Relaxed structures: VW2Cr3

Films of VW2Cr3 with (110) faces were cut to different thicknesses. Each has the bulk's composition, and bare surfaces. The in-plane lattice was held at the bulk's, and all atoms relaxed.

The (110) surface of VW2Cr3 (P4/mmm), 4.2 Å film, relaxed in r2SCAN:
12
Lattice="8.8986 0 0 0 4.2177 0 0 0 15.0964" pbc="T T F"
W 2.949 2.109 6.537
W 5.949 2.109 6.537
Cr 4.449 0 6.635
V 0 2.109 6.625
Cr 1.461 0 6.65
Cr 7.438 0 6.65
Cr 1.461 2.109 8.446
Cr 7.438 2.109 8.446
V 0 0 8.471
Cr 4.449 2.109 8.461
W 2.949 0 8.559
W 5.949 0 8.559

The (110) surface of VW2Cr3 (P4/mmm), 4.2 Å film, relaxed in PBEsol:
12
Lattice="8.8567 0 0 0 4.1928 0 0 0 15.0964" pbc="T T F"
W 2.934 2.096 6.536
W 5.923 2.096 6.536
Cr 4.428 0 6.639
V 0 2.096 6.629
Cr 1.45 0 6.659
Cr 7.407 0 6.659
Cr 1.45 2.096 8.438
Cr 7.407 2.096 8.438
V 0 0 8.467
Cr 4.428 2.096 8.457
W 2.934 0 8.56
W 5.923 0 8.56

The (110) surface of VW2Cr3 (P4/mmm), 6.3 Å film, relaxed in r2SCAN:
18
Lattice="8.8986 0 0 0 4.2177 0 0 0 17.1928" pbc="T T F"
W 2.945 2.109 6.509
W 5.954 2.109 6.509
Cr 1.44 0 6.587
Cr 4.449 0 6.578
Cr 7.458 0 6.587
V 0 2.109 6.592
V 0 0 8.596
W 2.935 0 8.596
W 5.963 0 8.596
Cr 1.456 2.109 8.596
Cr 4.449 2.109 8.596
Cr 7.442 2.109 8.596
Cr 1.44 0 10.606
Cr 4.449 0 10.615
Cr 7.458 0 10.606
V 0 2.109 10.601
W 2.945 2.109 10.684
W 5.954 2.109 10.684

The (110) surface of VW2Cr3 (P4/mmm), 6.3 Å film, relaxed in PBEsol:
18
Lattice="8.8567 0 0 0 4.1928 0 0 0 17.1928" pbc="T T F"
W 2.929 2.096 6.515
W 5.928 2.096 6.515
Cr 1.43 0 6.61
Cr 4.428 0 6.595
Cr 7.426 0 6.61
V 0 2.096 6.599
V 0 0 8.596
W 2.92 0 8.596
W 5.936 0 8.596
Cr 1.442 2.096 8.596
Cr 4.428 2.096 8.596
Cr 7.415 2.096 8.596
Cr 1.43 0 10.582
Cr 4.428 0 10.598
Cr 7.426 0 10.582
V 0 2.096 10.594
W 2.929 2.096 10.678
W 5.928 2.096 10.678
